AlB7N6P2 (Cm)

The starting structure is that of BN (P-6m2), with 1/4 of the N replaced by P and 1/8 of the B replaced by Al in one ordered arrangement.

How was it computed?
We optimised the atoms and lattice with plane-wave PBE+D3(BJ) in VASP, keeping the symmetry.

Computing times, on virtual CPUs of a shared server
Method | k-points | One run
PBE+D3(BJ) (VASP) | 11×7×11 | 3.4 min on 6 CPUs
One run is the wall time to compute the 16-atom cell from scratch, at fixed geometry with those k-points, plus any analysis of its bands, orbitals and charges, which differs between methods.

A machine-learned potential finds that this structure, once disturbed, distorts and gains at least 100 meV per atom. The formation energy's elemental references include orthorhombic P. In PBE+D3(BJ), the conduction edge lies off the points of symmetry and was only roughly located, which at times puts the electron mass 10% or more off.

Where are the atoms?
The crystal is monoclinic (Cm). Its primitive cell in extended XYZ format, in Å:
16
Lattice="0 2.724 0 -0.9526 0 4.6848 13.733 -1.362 -0.7502" pbc="T T T"
B -0.833 0 4.495
B 2.578 0 3.578
B 3.037 1.362 1.229
B 5.839 1.362 3.563
B 10.096 1.362 2.02
B 6.459 0 0.889
B 9.608 0 3.998
N 12.937 1.362 2.348
N 2.416 1.362 4.35
N 0.097 1.362 0.473
N 2.886 0 2.011
N 10.047 0 2.647
N 5.595 0 4.15
Al 13.271 0 1.378
P 6.772 1.362 1.969
P 9.85 1.362 0.187

Al has 3 N at 1.71 to 1.75 Å.

What does the calculation predict?
Property | PBE+D3(BJ)
Band gap (eV) | 0.57
Formation energy (eV/atom) | −0.504
Volume per atom (Å³) | 10.83
Harmonic-mean electron mass (m_e) | 0.660
Harmonic-mean hole mass (m_e) | 0.42

In PBE+D3(BJ) the gap is indirect; the valence edge is mainly B p and P p; the conduction edge is mainly B p. The tight-binding model GFN1-xTB has no result, as it relaxes the crystal to another structure.